Crystal record: WTa2S2Te4 (P3m1)

This crystal was modelled from WMo2S2Te4 (P3m1) by replacing Mo by Ta.

How was it computed?
Structure relaxed by r2SCAN+D3(BJ) in the program VASP. Also run on that structure: rMGGAC (VASP) and LDA (GPAW). Relaxed separately: rev-vdW-DF2 (VASP).

Computing times, on virtual CPUs of a shared Intel Xeon server
Method | k-points | One run
r2SCAN+D3(BJ) (VASP) | 10×10×2 | not given
r2SCAN+D3(BJ) (GPAW) | 10×10×2 | 11 min on 8 CPUs
rev-vdW-DF2 (VASP) | 10×10×2 | not given
LDA (GPAW) | 10×10×2 | 2.6 min on 2 CPUs
rMGGAC (VASP) | 10×10×2 | not given
r2SCAN (VASP) | 10×10×2 | not given
One run is the wall time to compute the 9-atom cell from scratch, at fixed geometry with those k-points, plus any analysis of its bands, orbitals and charges, which differs between methods.

A machine-learned potential finds that this structure, once disturbed, distorts and gains at least 12 meV per atom. The formation energy's elemental references include the S8 molecule. rMGGAC is the meta-GGA MGGAC with a revised correlation, which also depends on the kinetic energy density. The density of states is a broadened average over interpolated bands, and can be 20% or more from the value at the Fermi level itself.

Where are the atoms?
The crystal is trigonal (P3m1). Its primitive cell in POSCAR format:
WTa2S2Te4
1.0
1.7332 0 3.002
1.7332 0 -3.002
0 21.0167 0
S Ta Te W
2 2 4 1
Direct
0.3333 0.6667 0.0706
0.3333 0.6667 0.9306
0 0 0.3456
0.3333 0.6667 0.6843
0 0 0.5941
0 0 0.7754
0.3333 0.6667 0.2545
0.3333 0.6667 0.4359
0 0 0.0007

What does the calculation predict?
Property | r2SCAN+D3(BJ) | rev-vdW-DF2 | rMGGAC | LDA
Formation energy (eV/atom) | −0.428 | −0.390 | n/a | n/a
Volume per atom (Å³) | 24.30 | 23.96 | n/a | n/a
Density of states at E_F (states/eV per atom) | 0.85 | 0.98 | 0.76 | 0.95

It has no band gap in r2SCAN+D3(BJ), and the states at the Fermi level are mainly Ta d and Te p.